Relaxed structures: SrMoO4

In SrMoO4, every Sr atom was replaced by Ca or Pb. Each began in the structure of SrMoO4, and the atoms and the lattice relaxed within its symmetry.

CaMoO4 (I41/a), held on the lattice of SrMoO4, relaxed in PBEsol (VASP):
{"group": "I4_1/a", "origin": 2, "cell": {"a": 5.39, "c": 11.905}, "sites": [["Ca", "4b", 0, 0.25, 0.625], ["Mo", "4a", 0, 0.25, 0.125], ["O", "16f", 0.138, 0.4913, 0.2069]]}

CaMoO4 (I41/a), held on the lattice of SrMoO4, relaxed in LDA (GPAW):
{"group": "I4_1/a", "origin": 2, "cell": {"a": 5.306, "c": 11.663}, "sites": [["Ca", "4b", 0, 0.25, 0.625], ["Mo", "4a", 0, 0.25, 0.125], ["O", "16f", 0.1397, 0.4904, 0.2075]]}
